Computed properties of ZnCoPd6 (P-6m2)

ZnCoPd6 was derived from MnPd3 (P63/mmc) by replacing Mn by Zn, then making a 1 + 1 superlattice of Zn and Co (0001) planes.

How was it computed?
Structure relaxed by PBEsol in our DFT code. Also run on that structure: the hybrid HSE06 (our DFT code) and r2SCAN (VASP). Relaxed separately: the machine-learned potential SevenNet-l3i5.

Computing times, on virtual CPUs of a shared AMD EPYC server
Method | k-points | One run
PBEsol (our DFT code) | 9×8×8 | 96 s on 1 CPU
r2SCAN (VASP) | 9×8×8 | not given
HSE06 (our DFT code) | 9×8×8 | 2.3 min on 16 CPUs
SevenNet-l3i5 | n/a | under 1 s on 1 CPU
PBEsol+DMFT (w2dynamics) | 8×8×8 | not given
One run is the wall time to compute the 8-atom cell from scratch, at fixed geometry with those k-points, plus any analysis of its bands, orbitals and charges, which differs between methods. DMFT's k-points and times are for primitive cells, which can have fewer atoms, and one run covers its bands and all the iterations of its loop.

HSE06 tends to make a metal's bands too wide and its moments too large, so a GGA is often nearer to measurement. The density of states is a broadened average over interpolated bands, and can be 20% or more from the value at the Fermi level itself. Bulk ZnCoPd6 (1 + 1 superlattice) was computed with parallel spins. At its relaxed geometry under PBEsol, the lower of two antiparallel starts ends about 35 meV per magnetic atom higher, and no other order was tried.

Where are the atoms?
The crystal is hexagonal, P-6m2 (No. 187), with a = 5.403 Å, c = 4.426 Å. Its sites are Co 1e (2/3, 1/3, 0); Zn 1d (1/3, 2/3, 1/2); Pd 3j (0.1673, 0.3347, 0), 3k (0.3392, 0.1696, 1/2).

What is known of its stability?
At 0 K, PBEsol finds no imaginary vibration at the zone centre.

What does the calculation predict?
Property | Method and value
Formation energy (eV/atom) | PBEsol gives −0.110, SevenNet-l3i5 gives −0.144
Spin moment per atom (μB) | PBEsol gives 0.39, HSE06 gives 0.42, r2SCAN gives 0.42
Volume per atom (Å³) | PBEsol gives 13.99, SevenNet-l3i5 gives 14.75
Bulk modulus (GPa) | SevenNet-l3i5 gives 171
Density of states within 0.4 eV of E_F (states/eV per atom) | PBEsol gives 1.17, HSE06 gives 0.57, r2SCAN gives 0.91

It has no band gap in PBEsol, and the states at the Fermi level are mainly Pd d and Co d. It has none in HSE06 either. Dynamical mean-field theory (PBEsol+DMFT in w2dynamics; U = 7.3 eV and J = 0.88 eV on Co d; U = 5.1 eV and J = 0.7 eV on Pd d) describes the paramagnet at 600 K. Such results depend on U and J. The paramagnet is a bad metal, in which d electrons of Co scatter too strongly to form quasiparticles, so it has no mass enhancement. It has unscreened d moments of up to 1.9 μB.